Computed properties of Y3Li2Ag (P4/mmm)

Y3Li2Ag was derived from Y3Au2Ag (P4/mmm) by replacing Au by Li.

We optimised the atoms and lattice with plane-wave r2SCAN, keeping the symmetry. For comparison we relaxed it with the hybrid HSE06.

Computing times, on virtual CPUs of a shared AMD EPYC server
Method | k-points | One run
r2SCAN | 11×11×4 | 35 s on 1 CPU
r2SCAN+D3(BJ)+SOC | 11×11×4 | 63 s on 1 CPU
HSE06 | 9×9×3 | 27 s on 4 CPUs
HISS+SOC | 9×9×3 | 78 s on 12 CPUs
One run is the wall time to compute the 6-atom cell from scratch, at fixed geometry with those k-points, plus any analysis of its bands, orbitals and charges, which differs between methods.

The plasma energy is the unscreened one, from the bands' slopes on the Fermi surface, which was sampled on a fine grid of its own, and not on the k-mesh. It is not the plasmon's energy, which is shifted by transitions between bands. Among metals that have been measured, Drude fits to optical data mostly come within 10% of such values for simple and noble metals. They are up to about 40% lower for transition metals and their compounds, and lower still for strongly correlated ones. The mean over directions is a root mean square. The resistivity is only the part that phonons cause in a perfect, ordered crystal, by the Boltzmann equation with harmonic phonons and no thermal expansion. In tests, half of 74 compounds measured 1.1 to 2 times r2SCAN's value, or 1.2 to 2.1 times PBEsol's, in part from their defects. A quarter measured more, carbides often several times as much, and a few about a third less than was computed. The mean over directions is the inverse of the mean conductivity, and is near a polycrystal's value. HSE06 tends to make a metal's bands too wide and its moments too large, so a GGA is often nearer to measurement.

The crystal is tetragonal (P4/mmm). Its primitive cell in POSCAR format:
Y3Li2Ag
1.0
3.6917 0 0
0 3.6917 0
0 0 11.0953
Y Ag Li
3 1 2
Direct
0 0 0
0 0 0.3424
0 0 0.6576
0.5 0.5 0.5
0.5 0.5 0.1698
0.5 0.5 0.8302

Property | Method and value
Formation energy (eV/atom) | r2SCAN gives −0.036, HSE06 gives −0.049
Volume per atom (Å³) | r2SCAN gives 25.20, HSE06 gives 25.32
Resistivity from phonons at 300 K (mean over directions), in μΩ cm | r2SCAN gives 28.8
Drude plasma energy (mean over directions), in eV | r2SCAN gives 3.76

It has no band gap in r2SCAN, and the states at the Fermi level are mainly Y d. It has none in HSE06 or HISS+SOC either.

At 0 K, r2SCAN finds no imaginary vibration in a supercell of 192 atoms.